Crystal record: Ni5AuSn2 (Amm2)

Ni5AuSn2 was derived from Cu5AuSn2 (Amm2; itself made from Cu3Sn by substitution) by replacing Cu by Ni.

PBEsol: plane-wave DFT (VASP), gave the structure
PET-OMat-S: machine-learned potential, relaxed for itself

Computing times, on virtual CPUs of a shared server
Method | k-points | One run
PBEsol (VASP) | 9×8×8 | 3.4 min on 2 CPUs
PET-OMat-S | n/a | under 1 s on 1 CPU
One run is the wall time to compute the 8-atom cell from scratch, at fixed geometry with those k-points, plus any analysis of its bands, orbitals and charges, which differs between methods.

The density of states is a broadened average over interpolated bands, and can be 20% or more from the value at the Fermi level itself. The properties listed below are for a state with no moment on Ni.

data_Ni5AuSn2
_symmetry_space_group_name_H-M 'Amm2'
_symmetry_Int_Tables_number 38
_cell_length_a 4.307
_cell_length_b 5.475
_cell_length_c 9.103
_cell_angle_alpha 90
_cell_angle_beta 90
_cell_angle_gamma 90
loop_
_atom_site_label
_atom_site_fract_x
_atom_site_fract_y
_atom_site_fract_z
Ni1 0 0.2531 0.4114
Ni2 0.5 0 0.8452
Ni3 0.5 0.2524 0.0846
Sn1 0.5 0 0.3454
Sn2 0 0 0.6671
Au1 0 0 0.1501

Property | Method and value
Formation energy (eV/atom) | PBEsol gives −0.157, PET-OMat-S gives −0.111
Volume per atom (Å³) | PBEsol gives 13.42, PET-OMat-S gives 13.94
Bulk modulus (GPa) | PET-OMat-S gives 155
Density of states at E_F (states/eV per atom) | PBEsol gives 0.59

It has no band gap in PBEsol, and the states at the Fermi level are mainly Ni d.

At 0 K, PET-OMat-S finds no imaginary vibration in a supercell of 64 atoms.